Relaxed structures: Rb3As5O9

One point defect at a time was put into Rb3As5O9: O vacancy (2-fold site); Rb vacancy. The perfect cell has 34 atoms. Its lattice was held, and the atoms relaxed.

A neutral O vacancy (2-fold site) in Rb3As5O9 (P31m), 34-atom cell, relaxed in PBEsol:
33
Lattice="8.3456 0 0 -4.1728 7.2275 0 0 0 11.6597" pbc="T T T"
O 5.434 5.037 1.319
O 1.645 7.225 1.319
As 1.125 1.949 2.623
As 4.169 2.397 2.737
As -0.009 4.809 2.737
As 5.173 5.474 2.938
As 2.154 7.217 2.938
O 2.704 1.856 3.637
O 0.255 3.27 3.637
O 5.306 1.364 3.691
O 4.469 3.879 3.697
O -1.472 5.277 3.691
O 1.125 5.81 3.697
Rb 6.785 2.699 5.717
Rb 2.504 4.337 5.734
Rb -1.055 7.225 5.717
O 5.56 4.797 7.121
O 1.374 7.213 7.121
O 1.314 2.276 7.295
As 4.13 2.416 8.619
As 0.027 4.785 8.619
As 6.231 0.008 8.663
As -3.109 5.4 8.663
As 1.038 1.798 8.895
O 5.303 1.39 9.527
O -1.448 5.288 9.527
O 4.514 3.912 9.553
O 1.131 5.865 9.553
O 2.738 1.972 9.672
O 0.339 3.357 9.672
Rb 6.559 2.891 11.581
Rb -0.776 7.126 11.581
Rb 2.702 4.681 11.652

A neutral Rb vacancy in Rb3As5O9 (P31m), 34-atom cell, spin-polarized, relaxed in PBEsol:
33
Lattice="8.3456 0 0 -4.1728 7.2275 0 0 0 11.6597" pbc="T T T"
O 1.375 2.382 1.041
O 5.252 4.86 1.429
O 1.583 6.978 1.429
As 0.974 1.686 2.525
As 4.161 2.208 2.723
As -0.168 4.707 2.723
As 5.039 5.205 3.071
As 1.988 6.967 3.071
O 2.609 1.648 3.433
O 0.122 3.083 3.433
O 5.192 1.159 3.779
O 4.393 3.64 3.778
O -1.592 5.075 3.779
O 0.955 5.625 3.778
Rb 3.109 0.032 5.757
Rb -1.526 2.708 5.757
O 5.483 0.346 7.169
O -2.442 4.922 7.169
O 1.16 2.01 7.317
As 6.276 0.237 8.648
As 4.249 2.601 8.576
As 0.128 4.981 8.576
As -2.933 5.553 8.648
As 1.094 1.894 8.984
O 4.603 4.106 9.518
O 1.255 6.039 9.518
O 5.376 1.591 9.581
O 2.822 2.148 9.602
O 0.449 3.518 9.602
O -1.31 5.451 9.581
Rb 3.446 0.168 11.548
Rb -1.577 3.068 11.548
Rb 2.655 4.598 11.59
